Computed properties of Ba2PtPdSi4 (Amm2)

This crystal was modelled from Ba2PtPdSn4 (Amm2) by replacing Sn by Si.

How was it computed?
The geometry is from r2SCAN (VASP, 520 eV cutoff) under symmetry constraints. Values from PBEsol (VASP) and the machine-learned potential MACE-MPA-0 follow a separate relaxation.

Computing times, on virtual CPUs of a shared Intel Xeon server
Method | k-points | One run
r2SCAN (VASP) | 5×9×9 | 5.2 min on 4 CPUs
PBEsol (VASP) | 5×9×9 | 3.2 min on 2 CPUs
MS-B86bl (VASP) | 5×9×9 | 7.3 min on 2 CPUs
MACE-MPA-0 | n/a | under 1 s on 1 CPU
One run is the wall time to compute the 8-atom cell from scratch, at fixed geometry with those k-points, plus any analysis of its bands, orbitals and charges, which differs between methods.

The density of states is a broadened average over interpolated bands, and can be 20% or more from the value at the Fermi level itself.

Where are the atoms?
The crystal is orthorhombic (Amm2). Its primitive cell in POSCAR format:
Ba2PtPdSi4
1.0
6.9025 0 0
0 2.0442 6.3129
0 -2.0442 6.3129
Pd Si Ba Pt
1 4 2 1
Direct
0 0.277 0.277
0.1907 0.7367 0.7367
0.8093 0.7367 0.7367
0.3088 0.3778 0.3778
0.6912 0.3778 0.3778
0 0.0035 0.0035
0.5 0.1129 0.1129
0.5 0.8396 0.8396

What is known of its stability?
At 0 K, MACE-MPA-0 finds it unstable against strain.

What does the calculation predict?
Property | r2SCAN | PBEsol | MACE-MPA-0
Formation energy (eV/atom) | −0.690 | −0.709 | −0.604
Volume per atom (Å³) | 22.27 | 21.57 | 22.61
Density of states at E_F (states/eV per atom) | 0.31 | 0.34 | n/a

It has no band gap in r2SCAN.